Computed properties of BaCa3O4 (P4/mmm)

This crystal was modelled from BaCa3S4 (P4/mmm) by replacing S by O.

How was it computed?
We optimised the atoms and lattice with plane-wave HSE06 in our DFT code, keeping the symmetry. For comparison we relaxed it with r2SCAN (our DFT code) and the hybrid CAM-B3LYP+SOC (our DFT code).

Computing times, on virtual CPUs of a shared AMD EPYC server
Method | k-points | One run
HSE06 (our DFT code) | 7×7×3 | 36 s on 2 CPUs
r2SCAN (our DFT code) | 7×7×3 | 15 s on 1 CPU
CAM-B3LYP+SOC (our DFT code) | 4×4×2 | 2 min on 2 CPUs
One run is the wall time to compute the 8-atom cell from scratch, at fixed geometry with those k-points, plus any analysis of its bands, orbitals and charges, which differs between methods. Semilocal runs correct the energies, forces and stresses of CAM-B3LYP+SOC (our DFT code) for a coarse k-mesh, and a single run's time leaves them out.

A machine-learned potential finds that this structure, once disturbed, distorts and gains at least 18 meV per atom. CAM-B3LYP is a long-range-corrected hybrid that was made for molecules, and leaves out a solid's screening. CAM-B3LYP typically makes a semiconductor's gap 2.5 eV too wide.

What does the calculation predict?
Property | HSE06 | r2SCAN | CAM-B3LYP+SOC
Band gap (eV) | 3.35 | 2.33 | 6.40
Formation energy (eV/atom) | −2.762 | −2.968 | n/a
Volume per atom (Å³) | 16.01 | 16.03 | 16.11
Bulk modulus (GPa) | n/a | n/a | 96
Harmonic-mean hole mass (m_e) | n/a | 0.76 | n/a
Shear modulus (GPa) | n/a | n/a | 59

In HSE06 the gap is nearly direct. TASK in the program GPAW has no result, as it didn't converge within the allowed steps.

What is known of its stability?
At 0 K, HSE06 finds it unstable, with imaginary vibration at the zone centre (down to 179i cm⁻¹).

Where are the atoms?
data_BaCa3O4
_symmetry_space_group_name_H-M 'P4/mmm'
_symmetry_Int_Tables_number 123
_cell_length_a 3.576
_cell_length_b 3.576
_cell_length_c 10.016
_cell_angle_alpha 90
_cell_angle_beta 90
_cell_angle_gamma 90
loop_
_atom_site_label
_atom_site_fract_x
_atom_site_fract_y
_atom_site_fract_z
O1 0.5 0.5 0
O2 0.5 0.5 0.5
O3 0 0 0.2704
Ca1 0 0 0.5
Ca2 0.5 0.5 0.2671
Ba1 0 0 0

Ba has 6 O at 2.53 to 2.71 Å; Ca has 6 O at 2.30 to 2.68 Å.